Relaxed structures: NiSi2

The amount of Bi in NiSi2 was varied, by putting it in place of one Si atom in cells of 24, 12 and 6 atoms. In each cell the atoms and the lattice relaxed.

Bi substituting for Si in NiSi2 (Fm-3m), 12.5% Bi, relaxed in PBE (GPAW):
{"group": "P-43m", "cell": {"a": 5.66}, "sites": [["Bi", "1a", 0, 0, 0], ["Ni", "4e", 0.2655, 0.2655, 0.2655], ["Si", "1b", 0.5, 0.5, 0.5], ["Si", "3c", 0, 0.5, 0.5], ["Si", "3d", 0, 0, 0.5]]}

Bi substituting for Si in NiSi2 (Fm-3m), 25% Bi, relaxed in PBE (GPAW):
6
Lattice="0 2.902 -2.902 0 2.902 2.902 5.9171 0 0" pbc="T T T"
Si 1.479 1.451 -1.451
Si 4.438 1.451 -1.451
Ni 0.256 0 0
Ni 2.703 2.902 0
Si 1.479 1.451 1.451
Bi 4.438 1.451 1.451
